Relaxed structures: BaSr4Ca4

In BaSr4Ca4, every Ca atom was replaced by Mg, Y or La. Each began in the structure of BaSr4Ca4, and the atoms and the lattice relaxed within its symmetry.

BaSr4Ca4 (I4/mmm), relaxed in HSE12s (our DFT code):
{"group": "I4/mmm", "cell": {"a": 12.638, "c": 5.919}, "sites": [["Ba", "2a", 0, 0, 0], ["Ca", "8h", 0.1701, 0.1701, 0.5], ["Sr", "8i", 0, 0.3299, 0]]}

BaSr4Ca4 (I4/mmm), relaxed in HSE06 (our DFT code):
{"group": "I4/mmm", "cell": {"a": 12.605, "c": 5.9}, "sites": [["Ba", "2a", 0, 0, 0], ["Ca", "8h", 0.1701, 0.1701, 0.5], ["Sr", "8i", 0, 0.3298, 0]]}

BaSr4La4 (I4/mmm), relaxed in HSE12s (our DFT code):
{"group": "I4/mmm", "cell": {"a": 12.373, "c": 5.652}, "sites": [["Ba", "2a", 0, 0, 0], ["La", "8h", 0.1675, 0.1675, 0.5], ["Sr", "8i", 0, 0.3268, 0]]}

BaSr4Y4 (I4/mmm), held on the lattice of BaSr4Ca4, relaxed in PBEsol (our DFT code):
{"group": "I4/mmm", "cell": {"a": 12.181, "c": 5.746}, "sites": [["Ba", "2a", 0, 0, 0], ["Sr", "8i", 0, 0.3216, 0], ["Y", "8h", 0.1673, 0.1673, 0.5]]}

BaSr4Y4 (I4/mmm), held on the lattice of BaSr4Ca4, relaxed in r2SCAN (VASP):
{"group": "I4/mmm", "cell": {"a": 12.515, "c": 5.905}, "sites": [["Ba", "2a", 0, 0, 0], ["Sr", "8i", 0, 0.3228, 0], ["Y", "8h", 0.1701, 0.1701, 0.5]]}

BaSr4Y4 (I4/mmm), held on the lattice of BaSr4Ca4, relaxed in HSE12s (our DFT code):
{"group": "I4/mmm", "cell": {"a": 12.64, "c": 5.917}, "sites": [["Ba", "2a", 0, 0, 0], ["Sr", "8i", 0, 0.3228, 0], ["Y", "8h", 0.1703, 0.1703, 0.5]]}

BaSr4Y4 (I4/mmm), held on the lattice of BaSr4Ca4, relaxed in HSE06 (our DFT code):
{"group": "I4/mmm", "cell": {"a": 12.607, "c": 5.897}, "sites": [["Ba", "2a", 0, 0, 0], ["Sr", "8i", 0, 0.3229, 0], ["Y", "8h", 0.1699, 0.1699, 0.5]]}
